Relaxed structures: SnGe3Si2N8

A uniaxial stress strained SnGe3Si2N8 along [010]. Positive strain is tensile. Indices refer to the conventional cell of the ordered crystal (Pm). The atoms and the rest of the lattice relaxed, so that the only stress is the imposed one.

SnGe3Si2N8 (Pm), -1.6% uniaxial strain along [010], relaxed in PBEsol (VASP):
{"group": "Pm", "cell": {"a": 7.996, "b": 3.023, "c": 8.093, "beta": 119.35}, "sites": [["Ge", "1a", 0.1593, 0, 0.7611], ["Ge", "1a", 0.2257, 0, 0.4003], ["Ge", "1b", 0.4116, 0.5, 0.1703], ["N", "1a", 0.3179, 0, 0.6574], ["N", "1a", 0.3396, 0, 0.0207], ["N", "1a", 0.6929, 0, 0.6388], ["N", "1a", 0.9654, 0, 0.3206], ["N", "1b", 0.0116, 0.5, 0.7004], ["N", "1b", 0.2925, 0.5, 0.318], ["N", "1b", 0.6729, 0.5, 0.3357], ["N", "1b", 0.7126, 0.5, 0.0104], ["Si", "1b", 0.7609, 0.5, 0.5791], ["Si", "1b", 0.8351, 0.5, 0.2519], ["Sn", "1a", 0.602, 0, 0.8353]]}

SnGe3Si2N8 (Pm), -0.8% uniaxial strain along [010], relaxed in PBEsol (VASP):
{"group": "Pm", "cell": {"a": 7.983, "b": 3.048, "c": 8.083, "beta": 119.38}, "sites": [["Ge", "1a", 0.1593, 0, 0.7613], ["Ge", "1a", 0.2255, 0, 0.4001], ["Ge", "1b", 0.4109, 0.5, 0.1701], ["N", "1a", 0.3182, 0, 0.6575], ["N", "1a", 0.3391, 0, 0.0215], ["N", "1a", 0.6941, 0, 0.639], ["N", "1a", 0.9645, 0, 0.3195], ["N", "1b", 0.0125, 0.5, 0.7008], ["N", "1b", 0.292, 0.5, 0.3183], ["N", "1b", 0.6727, 0.5, 0.3356], ["N", "1b", 0.712, 0.5, 0.0096], ["Si", "1b", 0.7613, 0.5, 0.5794], ["Si", "1b", 0.835, 0.5, 0.2516], ["Sn", "1a", 0.603, 0, 0.8357]]}

SnGe3Si2N8 (Pm), +0.8% uniaxial strain along [010], relaxed in PBEsol (VASP):
{"group": "Pm", "cell": {"a": 7.957, "b": 3.097, "c": 8.065, "beta": 119.45}, "sites": [["Ge", "1a", 0.1593, 0, 0.7617], ["Ge", "1a", 0.2251, 0, 0.3997], ["Ge", "1b", 0.4093, 0.5, 0.1699], ["N", "1a", 0.3188, 0, 0.6579], ["N", "1a", 0.3379, 0, 0.0232], ["N", "1a", 0.6966, 0, 0.6392], ["N", "1a", 0.9626, 0, 0.3173], ["N", "1b", 0.0142, 0.5, 0.7014], ["N", "1b", 0.2909, 0.5, 0.3191], ["N", "1b", 0.6723, 0.5, 0.3354], ["N", "1b", 0.7108, 0.5, 0.008], ["Si", "1b", 0.7622, 0.5, 0.5798], ["Si", "1b", 0.8348, 0.5, 0.251], ["Sn", "1a", 0.605, 0, 0.8363]]}

SnGe3Si2N8 (Pm), +1.6% uniaxial strain along [010], relaxed in PBEsol (VASP):
{"group": "Pm", "cell": {"a": 7.943, "b": 3.122, "c": 8.053, "beta": 119.47}, "sites": [["Ge", "1a", 0.1592, 0, 0.762], ["Ge", "1a", 0.2248, 0, 0.3995], ["Ge", "1b", 0.4086, 0.5, 0.1698], ["N", "1a", 0.319, 0, 0.6581], ["N", "1a", 0.3375, 0, 0.024], ["N", "1a", 0.6977, 0, 0.6392], ["N", "1a", 0.9617, 0, 0.3163], ["N", "1b", 0.015, 0.5, 0.7019], ["N", "1b", 0.2904, 0.5, 0.3195], ["N", "1b", 0.6722, 0.5, 0.3353], ["N", "1b", 0.7107, 0.5, 0.0071], ["Si", "1b", 0.7625, 0.5, 0.5801], ["Si", "1b", 0.8348, 0.5, 0.2506], ["Sn", "1a", 0.6059, 0, 0.8367]]}

SnGe3Si2N8 (Pm), +1.6% uniaxial strain along [010], other dimensions held, relaxed in PBEsol (VASP):
{"group": "Pm", "cell": {"a": 7.97, "b": 3.122, "c": 8.074, "beta": 119.42}, "sites": [["Ge", "1a", 0.16, 0, 0.7628], ["Ge", "1a", 0.2242, 0, 0.3996], ["Ge", "1b", 0.4091, 0.5, 0.1708], ["N", "1a", 0.3187, 0, 0.658], ["N", "1a", 0.3373, 0, 0.0247], ["N", "1a", 0.6989, 0, 0.6398], ["N", "1a", 0.9613, 0, 0.3148], ["N", "1b", 0.0156, 0.5, 0.7017], ["N", "1b", 0.2911, 0.5, 0.3205], ["N", "1b", 0.6726, 0.5, 0.3355], ["N", "1b", 0.7084, 0.5, 0.0064], ["Si", "1b", 0.7636, 0.5, 0.5803], ["Si", "1b", 0.834, 0.5, 0.2495], ["Sn", "1a", 0.6052, 0, 0.8356]]}
